Relaxed structures: PbBiO2F

One point defect at a time was put into PbBiO2F: O vacancy (next to 3 Bi and 1 Pb); O vacancy (next to 1 Bi and 3 Pb); F vacancy. The perfect cell has 30 atoms. Its lattice was held, and the atoms relaxed.

PbBiO2F (P21/m), relaxed in r2SCAN:
{"group": "P2_1/m", "cell": {"a": 6.553, "b": 3.854, "c": 7.806, "beta": 112.34}, "sites": [["Bi", "2e", 0.248, 0.25, 0.4474], ["F", "2e", 0.1953, 0.75, 0.6567], ["O", "2e", 0.1242, 0.25, 0.1322], ["O", "2e", 0.3858, 0.75, 0.3766], ["Pb", "2e", 0.255, 0.75, 0.0366]]}

A neutral O vacancy (next to 3 Bi and 1 Pb) in PbBiO2F (P21/m), 30-atom cell, relaxed in r2SCAN:
29
Lattice="6.5519 -3.8545 -0.1052 -3.7013 0 -7.1622 6.5519 7.7089 -0.1052" pbc="T T T"
Pb 4.436 -0.975 -7.186
Pb 4.43 2.878 -7.02
Pb 4.406 6.738 -7.031
O 3.346 0.873 -6.371
O 3.276 -2.896 -6.324
O 3.309 4.793 -6.333
F 7.059 0.977 -4.887
F 0.629 0.71 -4.791
F 7.306 4.655 -4.83
O 4.287 2.841 -4.557
O 4.231 6.75 -4.547
Bi 3.15 -2.951 -4.055
Bi 3.286 0.736 -4.079
Bi 3.193 4.751 -4.039
Bi 6.085 -0.936 -3.439
Bi 6.185 2.878 -3.318
Bi 6.19 6.761 -3.333
O 5.1 -2.913 -2.833
O 5.068 4.782 -2.827
O 5.118 0.973 -2.72
F 8.815 3.222 -2.648
F 2.17 -0.886 -2.449
F 2.255 3.589 -2.098
O 6.145 -1.014 -1.146
O 6.105 6.746 -1.063
O 6.122 2.879 -1.014
Pb 4.994 -2.893 -0.366
Pb 5.015 0.916 -0.327
Pb 4.984 4.795 -0.341

A neutral O vacancy (next to 3 Bi and 1 Pb) in PbBiO2F (P21/m), 30-atom cell, relaxed in PBEsol:
29
Lattice="6.5647 -3.8395 0.0051 -3.8294 0 -7.1872 6.5647 7.6791 0.0051" pbc="T T T"
Pb 4.314 -0.969 -7.13
Pb 4.322 2.875 -6.954
Pb 4.305 6.713 -6.961
O 3.211 -2.854 -6.268
O 3.242 0.894 -6.298
O 3.204 4.778 -6.248
F 0.602 0.852 -4.642
F 7.15 0.952 -4.648
F 7.242 4.781 -4.609
O 4.254 2.839 -4.506
O 4.24 6.737 -4.505
Bi 3.132 -2.892 -3.978
Bi 3.231 0.771 -4.004
Bi 3.137 4.749 -3.959
Bi 6.045 -0.951 -3.305
Bi 6.141 2.883 -3.2
Bi 6.139 6.728 -3.206
O 5.003 -2.891 -2.655
O 5.015 4.778 -2.673
O 5.039 0.975 -2.606
F 8.719 3.09 -2.564
F 2.101 -0.962 -2.48
F 2.123 3.231 -2.301
O 6.106 -0.987 -1.003
O 6.12 2.873 -0.91
O 6.09 6.717 -0.912
Pb 4.992 -2.872 -0.214
Pb 5.011 0.931 -0.2
Pb 4.995 4.784 -0.2

A neutral O vacancy (next to 3 Bi and 1 Pb) in PbBiO2F (P21/m), 30-atom cell, relaxed in r2SCAN+rVV10:
29
Lattice="6.3597 -3.8436 -0.1838 -3.5061 0 -7.1187 6.3597 7.6872 -0.1838" pbc="T T T"
Pb 4.454 -0.976 -7.189
Pb 4.43 2.864 -7.024
Pb 4.413 6.723 -7.028
O 3.333 0.851 -6.401
O 3.296 4.777 -6.356
O 3.268 -2.87 -6.349
F 6.797 1.002 -5.068
F 7.035 4.603 -5.006
F 0.609 0.626 -4.906
O 4.165 2.825 -4.579
O 4.123 6.731 -4.567
Bi 3.082 -2.909 -4.101
Bi 3.192 0.722 -4.132
Bi 3.094 4.741 -4.099
Bi 5.994 -0.945 -3.52
Bi 6.077 2.863 -3.38
Bi 6.077 6.716 -3.392
O 5.02 -2.907 -2.926
O 4.966 4.768 -2.9
O 5.034 0.953 -2.81
F 8.634 3.299 -2.65
F 2.26 -0.875 -2.359
F 2.247 3.676 -2.044
O 6.005 -1.026 -1.247
O 5.945 2.863 -1.089
O 5.94 6.73 -1.14
Pb 4.813 -2.882 -0.475
Pb 4.836 0.891 -0.444
Pb 4.791 4.781 -0.444

A neutral O vacancy (next to 1 Bi and 3 Pb) in PbBiO2F (P21/m), 30-atom cell, relaxed in r2SCAN:
29
Lattice="6.5519 -3.8545 -0.1052 -3.7013 0 -7.1622 6.5519 7.7089 -0.1052" pbc="T T T"
Pb 4.269 -0.985 -7.156
Pb 4.416 2.923 -7.033
Pb 4.407 6.712 -7.027
O 3.309 -2.972 -6.302
O 3.308 1.025 -6.331
O 3.234 4.82 -6.277
F 7.144 0.654 -4.857
F 7.185 4.828 -4.825
F 0.571 1.257 -4.746
O 4.381 -0.971 -4.631
O 4.308 2.917 -4.558
O 4.311 6.725 -4.526
Bi 3.217 -2.9 -4.032
Bi 3.222 0.973 -4.049
Bi 3.202 4.803 -4.035
Bi 6.202 -0.974 -3.415
Bi 6.204 2.907 -3.293
Bi 6.207 6.736 -3.285
O 5.102 -2.901 -2.773
O 5.077 0.982 -2.783
O 5.13 4.809 -2.798
F 2.297 2.806 -2.586
F 8.768 2.994 -2.615
F 2.298 -0.939 -2.5
O 6.107 2.909 -1.064
O 6.123 6.723 -1.063
Pb 5.004 -2.803 -0.33
Pb 4.978 0.918 -0.343
Pb 4.951 4.804 -0.326

A neutral O vacancy (next to 1 Bi and 3 Pb) in PbBiO2F (P21/m), 30-atom cell, relaxed in PBEsol:
29
Lattice="6.5647 -3.8395 0.0051 -3.8294 0 -7.1872 6.5647 7.6791 0.0051" pbc="T T T"
Pb 4.219 -0.98 -7.081
Pb 4.309 2.908 -6.978
Pb 4.284 6.696 -6.973
O 3.223 0.984 -6.269
O 3.208 -2.912 -6.247
O 3.153 4.797 -6.233
F 7.176 0.807 -4.593
F 0.609 1.102 -4.61
F 7.178 4.818 -4.622
O 4.34 -0.969 -4.55
O 4.284 2.892 -4.517
O 4.279 6.713 -4.499
Bi 3.156 -2.874 -3.974
Bi 3.164 0.957 -3.99
Bi 3.149 4.79 -3.966
Bi 6.148 -0.967 -3.227
Bi 6.152 2.889 -3.183
Bi 6.146 6.714 -3.173
O 5.016 -2.876 -2.637
O 5.016 0.961 -2.643
F 2.19 2.836 -2.577
O 5.046 4.794 -2.644
F 2.148 -0.945 -2.539
F 8.681 2.918 -2.536
O 6.085 2.873 -0.923
O 6.072 6.727 -0.913
Pb 5.01 -2.781 -0.217
Pb 5.002 0.896 -0.225
Pb 4.952 4.781 -0.193

A neutral O vacancy (next to 1 Bi and 3 Pb) in PbBiO2F (P21/m), 30-atom cell, relaxed in r2SCAN+rVV10:
29
Lattice="6.3597 -3.8436 -0.1838 -3.5061 0 -7.1187 6.3597 7.6872 -0.1838" pbc="T T T"
Pb 4.259 -0.984 -7.18
Pb 4.419 2.918 -7.042
Pb 4.401 6.697 -7.032
O 3.284 1.02 -6.359
O 3.276 -2.959 -6.338
O 3.214 4.807 -6.312
F 6.906 0.649 -5.025
F 6.912 4.814 -5.013
F 0.538 1.254 -4.828
O 4.269 -0.97 -4.673
O 4.213 2.9 -4.594
O 4.221 6.716 -4.562
Bi 3.133 -2.884 -4.081
Bi 3.138 0.962 -4.107
Bi 3.123 4.793 -4.083
Bi 6.096 -0.968 -3.48
Bi 6.099 2.892 -3.355
Bi 6.102 6.72 -3.345
O 5.013 -2.881 -2.853
O 4.993 0.967 -2.861
O 5.039 4.795 -2.875
F 8.651 2.988 -2.62
F 2.355 2.82 -2.548
F 2.377 -0.963 -2.426
O 5.941 2.898 -1.145
O 5.947 6.706 -1.142
Pb 4.8 -2.788 -0.432
Pb 4.78 0.911 -0.443
Pb 4.76 4.785 -0.433

A neutral F vacancy in PbBiO2F (P21/m), 30-atom cell, spin-polarized, relaxed in r2SCAN:
29
Lattice="6.5519 -3.8545 -0.1052 -3.7013 0 -7.1622 6.5519 7.7089 -0.1052" pbc="T T T"
Pb 4.409 -0.966 -7.015
Pb 4.418 2.887 -7.021
Pb 4.379 6.753 -6.995
O 3.257 -2.878 -6.302
O 3.271 0.96 -6.296
O 3.29 4.81 -6.321
F 7.167 0.946 -4.865
F 7.16 4.79 -4.876
F 0.574 0.977 -4.773
O 4.311 -0.964 -4.559
O 4.298 2.892 -4.569
O 4.316 6.749 -4.595
Bi 3.206 -2.89 -4.033
Bi 3.209 0.962 -4.038
Bi 3.209 4.816 -4.039
Bi 6.223 -0.965 -3.329
Bi 6.212 2.89 -3.33
Bi 6.223 6.749 -3.304
O 5.124 -2.89 -2.797
O 5.105 0.963 -2.805
O 5.122 4.81 -2.798
F 8.832 2.92 -2.639
F 2.281 2.898 -2.531
O 6.119 -0.957 -1.051
O 6.129 2.882 -1.054
O 6.089 6.747 -1.036
Pb 4.966 -2.878 -0.343
Pb 4.984 0.967 -0.346
Pb 4.979 4.801 -0.343

A neutral F vacancy in PbBiO2F (P21/m), 30-atom cell, spin-polarized, relaxed in PBEsol:
29
Lattice="6.5647 -3.8395 0.0051 -3.8294 0 -7.1872 6.5647 7.6791 0.0051" pbc="T T T"
Pb 4.293 -0.958 -6.955
Pb 4.306 2.87 -6.962
Pb 4.275 6.725 -6.944
O 3.203 4.789 -6.254
O 3.169 -2.871 -6.229
O 3.17 0.96 -6.219
F 0.572 0.985 -4.674
F 7.162 4.778 -4.671
F 7.191 0.943 -4.648
O 4.265 -0.961 -4.498
O 4.251 2.871 -4.508
O 4.299 6.728 -4.544
Bi 3.163 -2.883 -3.968
Bi 3.154 0.961 -3.963
Bi 3.153 4.796 -3.97
Bi 6.168 -0.961 -3.206
Bi 6.159 2.879 -3.212
Bi 6.165 6.72 -3.188
O 5.047 -2.882 -2.661
O 5.03 0.96 -2.669
O 5.051 4.797 -2.664
F 8.715 2.902 -2.552
F 2.155 2.896 -2.549
O 6.103 -0.958 -0.922
O 6.115 2.872 -0.933
O 6.092 6.72 -0.917
Pb 4.969 -2.872 -0.211
Pb 4.98 0.964 -0.215
Pb 4.987 4.782 -0.211

A neutral F vacancy in PbBiO2F (P21/m), 30-atom cell, spin-polarized, relaxed in r2SCAN+rVV10:
29
Lattice="6.3597 -3.8436 -0.1838 -3.5061 0 -7.1187 6.3597 7.6872 -0.1838" pbc="T T T"
Pb 4.417 -0.956 -7.017
Pb 4.425 2.875 -7.026
Pb 4.389 6.73 -7.003
O 3.271 4.788 -6.353
O 3.249 -2.864 -6.338
O 3.246 0.959 -6.325
F 6.878 0.959 -5.053
F 6.913 4.811 -5.042
F 0.528 0.942 -4.859
O 4.202 -0.956 -4.576
O 4.217 2.886 -4.599
O 4.196 6.716 -4.638
Bi 3.116 -2.885 -4.076
Bi 3.114 0.963 -4.08
Bi 3.132 4.807 -4.087
Bi 6.113 -0.957 -3.388
Bi 6.107 2.876 -3.394
Bi 6.132 6.728 -3.373
O 5.032 -2.873 -2.876
O 5.018 0.96 -2.88
O 5.032 4.795 -2.88
F 8.74 2.891 -2.636
F 2.36 2.886 -2.436
O 5.956 -0.948 -1.138
O 5.964 2.869 -1.138
O 5.931 6.729 -1.116
Pb 4.792 4.789 -0.454
Pb 4.789 -2.875 -0.45
Pb 4.797 0.968 -0.447
